Relaxed structures: Pt5InSi

In Pt5InSi, every In atom was replaced by Zn, Sn or Sb. Each began in the structure of Pt5InSi, and the atoms and the lattice relaxed within its symmetry.

Pt5SnSi (P4/mmm), relaxed in LDA (VASP):
{"group": "P4/mmm", "cell": {"a": 3.948, "c": 6.977}, "sites": [["Pt", "1a", 0, 0, 0], ["Pt", "4i", 0, 0.5, 0.2947], ["Si", "1b", 0, 0, 0.5], ["Sn", "1c", 0.5, 0.5, 0]]}

Pt5SbSi (P4/mmm), relaxed in LDA (VASP):
{"group": "P4/mmm", "cell": {"a": 3.93, "c": 7.128}, "sites": [["Pt", "1a", 0, 0, 0], ["Pt", "4i", 0, 0.5, 0.2982], ["Sb", "1c", 0.5, 0.5, 0], ["Si", "1b", 0, 0, 0.5]]}
